Orthorhombic Co3CAs from first principles

The starting structure is that of Cr3CP (Cmcm), with Cr replaced by Co, and P replaced by As.

VASP relaxed the atoms and the lattice in PBE, with PBE PAW potentials (C, Co, As), a 520 eV cutoff, Gaussian smearing of 0.1 eV and 9×9×4 k-points along the computed cell's own vectors. The spins are collinear and spin–orbit coupling is left out, so no moment has an orbital part. An atom's moment is the part within a sphere round it, so the atoms' moments needn't add up to the cell's.

Computing times, on virtual CPUs of a shared Intel Xeon server
Method | k-points | Work | Runs | Total CPU time
PBE (VASP) | 9×9×4 | 1 cell of 10 atoms, relaxed | 8 | 2.8 h
A total includes any relaxation, mostly from another method's geometry, and further runs for band edges, spin states, other properties or references, whose cells and meshes can differ.

The PBE formation energy is against the pure elements, each relaxed by the same method, and has no fitted corrections. In a test on known compounds, such values lay typically 0.05 eV per atom from measured enthalpies, and over 0.18 in one case of ten. It doesn't show whether the crystal is stable against other compounds.

Net spin moment of the 10-atom cell: PBE gives 0.00 μB
Formation energy: PBE gives 0.005 eV/atom
Volume: PBE gives 10.48 Å³ per atom

In PBE the state given has no atom with a moment of 0.1 μB or more, and no gap or one of under 0.1 eV. Its spins started with sizes of 2.5 μB on Co. The crystal was first relaxed from a start with parallel spins, and two other patterns of signs were then tried at that geometry. Both ended with much the same moments as the first. An order that wasn't tried may lie lower. The relaxation kept the symmetry of the atoms and their starting spins. Any distortions of under 0.02 Å were then averaged out.

The crystal is orthorhombic, Cmcm (No. 63), with a = 2.992 Å, b = 9.794 Å, c = 7.152 Å. These and the sites are of the conventional cell, and the computed one has 10 atoms.

Element | Site | Position | Spin moment in PBE (μB)
C | 4a | 0, 0, 0 | 0.00
Co | 8f | 0, 0.3746, 0.0355 | 0.00
Co | 4c | 0, 0.0602, 1/4 | 0.00
As | 4c | 0, 0.2490, 3/4 | 0.00